Relaxed structures: WMoSTe3

One point defect at a time was put into WMoSTe3: S vacancy; Te vacancy (site 3 of 3); S-on-W antisite. The perfect cell has 24 atoms. Its lattice was held, and the atoms relaxed.

A neutral S vacancy in WMoSTe3 (P3m1), 24-atom cell, relaxed in rVV10:
{"group": "P3m1", "cell": {"a": 6.985, "c": 13.816}, "sites": [["Mo", "1a", 0, 0, 0.2581], ["Mo", "3d", 0.0002, 0.5001, 0.2585], ["S", "3d", 0.5008, 0.0016, 0.6269], ["Te", "1a", 0, 0, 0.8657], ["Te", "1c", "2/3", "1/3", 0.1239], ["Te", "1c", "2/3", "1/3", 0.3936], ["Te", "3d", 0.0035, 0.5018, 0.8675], ["Te", "3d", 0.1663, 0.3327, 0.3937], ["Te", "3d", 0.1667, 0.3335, 0.1234], ["W", "1c", "2/3", "1/3", 0.7308], ["W", "3d", 0.1646, 0.3292, 0.7306]]}

A neutral Te vacancy (site 3 of 3) in WMoSTe3 (P3m1), 24-atom cell, spin-polarized, relaxed in rVV10:
{"group": "P3m1", "cell": {"a": 6.985, "c": 13.816}, "sites": [["Mo", "1a", 0, 0, 0.2575], ["Mo", "3d", 0.0005, 0.5003, 0.2569], ["S", "1a", 0, 0, 0.6218], ["S", "3d", 0.008, 0.504, 0.629], ["Te", "1c", "2/3", "1/3", 0.1226], ["Te", "1c", "2/3", "1/3", 0.3921], ["Te", "3d", 0.1662, 0.3323, 0.122], ["Te", "3d", 0.1669, 0.3337, 0.3923], ["Te", "3d", 0.5012, 0.0024, 0.8691], ["W", "1c", "2/3", "1/3", 0.7308], ["W", "3d", 0.1572, 0.3144, 0.7329]]}

A neutral S-on-W antisite in WMoSTe3 (P3m1), 24-atom cell, relaxed in rVV10:
{"group": "P3m1", "cell": {"a": 6.985, "c": 13.816}, "sites": [["Mo", "1c", "2/3", "1/3", 0.2579], ["Mo", "3d", 0.1664, 0.3329, 0.257], ["S", "1b", "1/3", "2/3", 0.788], ["S", "1c", "2/3", "1/3", 0.6247], ["S", "3d", 0.1676, 0.3352, 0.6197], ["Te", "1b", "1/3", "2/3", 0.1225], ["Te", "1b", "1/3", "2/3", 0.3917], ["Te", "1c", "2/3", "1/3", 0.8463], ["Te", "3d", 0.1512, 0.3024, 0.8789], ["Te", "3d", 0.3327, 0.1664, 0.3926], ["Te", "3d", 0.3346, 0.1673, 0.1226], ["W", "3d", 0.2926, 0.1463, 0.7188]]}
